Relaxed structures: TaTi2SiC4

Films of TaTi2SiC4 with (11-20) faces were cut to different thicknesses. Each has the bulk's composition, and bare surfaces. Indices refer to the conventional cell of the ordered crystal (P3m1). The in-plane lattice was held at the bulk's, and all atoms relaxed.

TaTi2SiC4 (P3m1), relaxed in r2SCAN+D3(BJ):
{"group": "P3m1", "cell": {"a": 3.272, "c": 10.839}, "sites": [["C", "1a", 0, 0, 0.2635], ["C", "1b", "1/3", "2/3", 0], ["C", "1b", "1/3", "2/3", 0.492], ["C", "1c", "2/3", "1/3", 0.7427], ["Si", "1b", "1/3", "2/3", 0.3193], ["Ta", "1a", 0, 0, 0.0677], ["Ti", "1b", "1/3", "2/3", 0.8051], ["Ti", "1c", "2/3", "1/3", 0.5575]]}

The (11-20) surface of TaTi2SiC4 (P3m1), 4.9 Å film, relaxed in r2SCAN:
24
Lattice="10.8752 0 0 0 5.6901 0 0 0 16.2678" pbc="T T F"
C 0.025 1.044 6.405
C 5.509 0.871 6.495
C 2.912 4.732 6.494
Ti 4.829 4.695 6.472
Ti 2.044 0.803 6.609
Ta 10.093 2.834 6.628
C 8.097 2.732 6.692
Si 7.24 1.134 6.856
Ta 10.218 0.201 8.134
Ti 4.754 1.813 8.134
C 2.749 1.871 8.134
C 5.508 3.771 8.134
Si 7.414 3.788 8.134
Ti 2.18 3.858 8.134
C 0.045 3.971 8.134
C 8.044 5.629 8.134
Si 7.24 1.134 9.411
C 8.097 2.732 9.576
Ta 10.093 2.834 9.64
Ti 2.044 0.803 9.658
C 5.509 0.871 9.773
C 2.912 4.732 9.774
Ti 4.829 4.695 9.796
C 0.025 1.044 9.863

The (11-20) surface of TaTi2SiC4 (P3m1), 4.9 Å film, relaxed in PBEsol:
24
Lattice="10.8176 0 0 0 5.6601 0 0 0 16.2678" pbc="T T F"
C 0.031 1.047 6.401
C 5.458 0.86 6.494
C 2.886 4.692 6.496
Ti 4.799 4.656 6.486
Ti 2.038 0.795 6.611
Ta 10.058 2.842 6.62
C 8.069 2.722 6.687
Si 7.193 1.13 6.862
Ta 10.166 0.22 8.134
Ti 4.72 1.792 8.134
C 2.723 1.853 8.134
C 5.479 3.738 8.134
Ti 2.163 3.832 8.134
Si 7.388 3.769 8.134
C 0.048 3.963 8.134
C 8.008 5.603 8.134
Si 7.193 1.13 9.406
C 8.069 2.722 9.581
Ta 10.058 2.842 9.648
Ti 2.038 0.795 9.657
C 5.458 0.86 9.774
C 2.886 4.692 9.772
Ti 4.799 4.656 9.782
C 0.031 1.047 9.867

The (11-20) surface of TaTi2SiC4 (P3m1), 4.9 Å film, relaxed in r2SCAN+D3(BJ):
24
Lattice="10.8405 0 0 0 5.6667 0 0 0 16.2678" pbc="T T F"
C 0.027 1.043 6.4
C 5.486 0.867 6.488
C 2.901 4.702 6.486
Ti 4.817 4.664 6.466
Ti 2.044 0.8 6.601
Ta 10.063 2.832 6.623
C 8.068 2.729 6.688
Si 7.214 1.131 6.856
Ta 10.187 0.209 8.134
Ti 4.737 1.799 8.134
C 2.739 1.856 8.134
Ti 2.176 3.839 8.134
C 5.485 3.754 8.134
Si 7.389 3.775 8.134
C 0.048 3.958 8.134
C 8.019 5.609 8.134
Si 7.214 1.131 9.412
C 8.068 2.729 9.58
Ta 10.063 2.832 9.645
Ti 2.044 0.8 9.666
C 5.486 0.867 9.78
C 2.901 4.702 9.782
Ti 4.817 4.664 9.802
C 0.027 1.043 9.868

The (11-20) surface of TaTi2SiC4 (P3m1), 6.5 Å film, relaxed in r2SCAN:
32
Lattice="10.8752 0 0 0 5.6901 0 0 0 17.9017" pbc="T T F"
C 0.014 1.001 6.413
C 5.508 0.894 6.508
Ta 10.11 2.806 6.533
C 2.904 4.746 6.506
Ti 4.834 4.719 6.462
Ti 2.06 0.817 6.588
C 8.137 2.68 6.819
Si 7.231 1.105 6.93
C 0.012 3.913 8.044
Ta 10.189 0.151 8.117
C 2.761 1.89 8.078
Ti 4.762 1.865 8.11
Ti 2.126 3.829 8.096
C 5.518 3.784 8.092
Si 7.411 3.79 8.147
C 8.03 5.634 8.13
C 5.518 0.938 9.81
Si 7.411 0.945 9.755
Ti 2.126 0.984 9.806
C 8.03 2.789 9.772
Ta 10.189 2.996 9.784
C 2.761 4.735 9.823
Ti 4.762 4.71 9.792
C 0.012 1.068 9.858
Si 7.231 3.95 10.971
C 8.137 5.525 11.083
Ti 2.06 3.662 11.314
C 2.904 1.901 11.395
Ti 4.834 1.874 11.44
C 5.508 3.739 11.393
Ta 10.11 5.651 11.369
C 0.014 3.846 11.489

The (11-20) surface of TaTi2SiC4 (P3m1), 6.5 Å film, relaxed in PBEsol:
32
Lattice="10.8176 0 0 0 5.6601 0 0 0 17.9017" pbc="T T F"
C 0.023 0.994 6.409
C 5.446 0.89 6.515
Ta 10.079 2.807 6.524
C 2.876 4.703 6.507
Ti 4.802 4.682 6.478
Ti 2.061 0.812 6.598
C 8.111 2.671 6.816
Si 7.175 1.108 6.944
C 0.012 3.894 8.049
Ta 10.141 0.161 8.117
C 2.74 1.877 8.089
Ti 4.729 1.851 8.128
Ti 2.111 3.805 8.101
C 5.488 3.757 8.095
C 7.997 5.608 8.135
Si 7.386 3.773 8.156
Si 7.386 0.943 9.746
C 5.488 0.927 9.806
Ti 2.111 0.975 9.801
C 7.997 2.778 9.766
Ta 10.141 2.991 9.785
C 2.74 4.707 9.812
Ti 4.729 4.681 9.774
C 0.012 1.064 9.853
Si 7.175 3.938 10.957
C 8.111 5.501 11.086
Ti 2.061 3.642 11.304
C 2.876 1.873 11.395
Ti 4.802 1.852 11.424
C 5.446 3.72 11.386
Ta 10.079 5.637 11.377
C 0.023 3.825 11.493

The (11-20) surface of TaTi2SiC4 (P3m1), 6.5 Å film, relaxed in r2SCAN+D3(BJ):
32
Lattice="10.8405 0 0 0 5.6667 0 0 0 17.9017" pbc="T T F"
C 0.016 1 6.406
C 5.485 0.889 6.501
Ta 10.08 2.807 6.526
C 2.892 4.713 6.498
Ti 4.821 4.688 6.458
Ti 2.06 0.813 6.582
C 8.111 2.677 6.815
Si 7.206 1.102 6.928
C 0.012 3.9 8.046
Ta 10.158 0.16 8.115
C 2.752 1.875 8.081
Ti 4.746 1.852 8.111
Ti 2.12 3.809 8.096
C 5.497 3.766 8.093
Si 7.388 3.778 8.15
C 8.004 5.615 8.133
C 5.497 0.933 9.809
Si 7.388 0.944 9.752
Ti 2.12 0.976 9.806
C 8.004 2.782 9.768
Ta 10.158 2.993 9.787
C 2.752 4.709 9.82
Ti 4.746 4.685 9.791
C 0.012 1.066 9.855
Si 7.206 3.936 10.974
C 8.111 5.511 11.087
Ti 2.06 3.646 11.32
C 2.892 1.88 11.404
Ti 4.821 1.854 11.444
C 5.485 3.722 11.4
Ta 10.08 5.64 11.376
C 0.016 3.833 11.495

The (11-20) surface of TaTi2SiC4 (P3m1), 8.2 Å film, relaxed in r2SCAN:
40
Lattice="10.8752 0 0 0 5.6901 0 0 0 19.5357" pbc="T T F"
C 10.872 1.002 6.355
C 5.544 0.874 6.51
Ta 10.089 2.807 6.541
Ti 4.852 4.714 6.453
C 2.928 4.761 6.484
Ti 2.043 0.816 6.588
C 8.13 2.681 6.833
Si 7.25 1.096 6.97
Ta 10.211 0.131 8.045
C 2.744 1.896 8.089
Ti 4.755 1.865 8.085
C 5.517 3.78 8.095
Ti 2.138 3.857 8.07
C 10.874 3.879 8.074
Si 7.406 3.779 8.193
C 8.048 5.623 8.197
Ti 2.086 0.933 9.768
Si 7.406 0.945 9.768
C 5.518 0.958 9.768
C 10.858 1.034 9.768
C 7.996 2.841 9.768
Ta 10.124 2.917 9.768
C 2.807 4.731 9.768
Ti 4.796 4.734 9.768
Si 7.406 3.779 11.343
C 8.048 5.623 11.338
C 2.744 1.896 11.447
C 5.517 3.78 11.441
Ta 10.211 0.131 11.491
Ti 4.755 1.865 11.451
Ti 2.138 3.857 11.466
C 10.874 3.879 11.462
Si 7.25 1.096 12.566
C 8.13 2.681 12.703
Ti 2.043 0.816 12.948
C 5.544 0.874 13.025
Ta 10.089 2.807 12.994
Ti 4.852 4.714 13.083
C 2.928 4.761 13.051
C 10.872 1.002 13.181

The (11-20) surface of TaTi2SiC4 (P3m1), 8.2 Å film, relaxed in PBEsol:
40
Lattice="10.8176 0 0 0 5.6601 0 0 0 19.5357" pbc="T T F"
C 0.006 0.995 6.36
C 5.486 0.873 6.519
Ta 10.06 2.807 6.539
C 2.896 4.722 6.491
Ti 4.818 4.68 6.473
Ti 2.041 0.814 6.595
C 8.104 2.672 6.837
Si 7.197 1.098 6.987
Ta 10.157 0.132 8.053
C 2.721 1.879 8.098
Ti 4.721 1.851 8.103
Ti 2.126 3.83 8.082
C 5.48 3.757 8.103
C 0.011 3.859 8.08
Si 7.374 3.763 8.201
C 8.012 5.595 8.204
Ti 2.071 0.928 9.768
C 5.487 0.949 9.768
Si 7.378 0.943 9.768
C 10.805 1.031 9.768
C 7.96 2.823 9.768
Ta 10.079 2.913 9.768
C 2.789 4.707 9.768
Ti 4.766 4.707 9.768
Si 7.374 3.763 11.335
C 8.012 5.595 11.332
C 2.721 1.879 11.437
Ti 4.721 1.851 11.433
C 5.48 3.757 11.432
Ta 10.157 0.132 11.483
Ti 2.126 3.83 11.453
C 0.011 3.859 11.455
Si 7.197 1.098 12.548
C 8.104 2.672 12.699
Ti 2.041 0.814 12.941
C 5.486 0.873 13.017
Ta 10.06 2.807 12.997
C 2.896 4.722 13.045
Ti 4.818 4.68 13.062
C 0.006 0.995 13.176

The (11-20) surface of TaTi2SiC4 (P3m1), 8.2 Å film, relaxed in r2SCAN+D3(BJ):
40
Lattice="10.8405 0 0 0 5.6667 0 0 0 19.5357" pbc="T T F"
C 10.839 0.998 6.349
C 5.522 0.871 6.506
Ta 10.061 2.804 6.538
C 2.916 4.731 6.478
Ti 4.84 4.685 6.451
Ti 2.043 0.813 6.582
C 8.104 2.676 6.833
Si 7.225 1.093 6.97
Ta 10.177 0.137 8.045
C 2.734 1.883 8.09
Ti 4.738 1.853 8.088
Ti 2.132 3.838 8.071
C 5.497 3.763 8.097
C 0.001 3.867 8.076
Si 7.382 3.766 8.196
C 8.021 5.603 8.201
Ti 2.079 0.928 9.768
Si 7.383 0.943 9.768
C 5.499 0.953 9.768
C 10.824 1.031 9.768
C 7.969 2.831 9.768
Ta 10.093 2.911 9.768
C 2.798 4.707 9.768
Ti 4.781 4.711 9.768
Si 7.382 3.766 11.34
C 8.021 5.603 11.334
C 2.734 1.883 11.446
Ti 4.738 1.853 11.447
C 5.497 3.763 11.438
Ta 10.177 0.137 11.491
Ti 2.132 3.838 11.464
C 0.001 3.867 11.46
Si 7.225 1.093 12.566
C 8.104 2.676 12.703
Ti 2.043 0.813 12.953
C 5.522 0.871 13.03
Ta 10.061 2.804 12.998
C 2.916 4.731 13.058
Ti 4.84 4.685 13.085
C 10.839 0.998 13.186
